Relaxed structures: GdPdSn

In GdPdSn, a fraction x of the Sn atoms was replaced by Cd. Every composition used one cell of 9 atoms with 3 of these sites, and the atoms and the lattice relaxed.

Gd3Pd3CdSn2 (Amm2), spin-polarized, relaxed in HSE06:
{"group": "Amm2", "cell": {"a": 3.963, "b": 13.203, "c": 7.642}, "sites": [["Cd", "2b", 0.5, 0, 0.7429], ["Gd", "2a", 0, 0, 0.4117], ["Gd", "4d", 0, 0.2032, 0.7948], ["Pd", "2a", 0, 0, 0.0144], ["Pd", "4e", 0.5, 0.1692, 0.4953], ["Sn", "4e", 0.5, 0.1279, 0.1254]]}

Gd3Pd3Cd2Sn (Amm2), spin-polarized, relaxed in HSE06:
{"group": "Amm2", "cell": {"a": 3.925, "b": 13.341, "c": 7.659}, "sites": [["Cd", "4e", 0.5, 0.1287, 0.1281], ["Gd", "2a", 0, 0, 0.4075], ["Gd", "4d", 0, 0.2041, 0.7954], ["Pd", "2a", 0, 0, 0.9899], ["Pd", "4e", 0.5, 0.1634, 0.5042], ["Sn", "2b", 0.5, 0, 0.7472]]}

GdPdCd (P-62m), spin-polarized, relaxed in PBEsol:
{"group": "P-62m", "cell": {"a": 7.511, "c": 3.923}, "sites": [["Cd", "3g", 0, 0.2551, 0.5], ["Gd", "3f", 0, 0.5949, 0], ["Pd", "1a", 0, 0, 0], ["Pd", "2d", "1/3", "2/3", 0.5]]}

GdPdCd (P-62m), spin-polarized, relaxed in HSE06:
{"group": "P-62m", "cell": {"a": 7.605, "c": 4.014}, "sites": [["Cd", "3g", 0, 0.2525, 0.5], ["Gd", "3f", 0, 0.5924, 0], ["Pd", "1a", 0, 0, 0], ["Pd", "2d", "1/3", "2/3", 0.5]]}
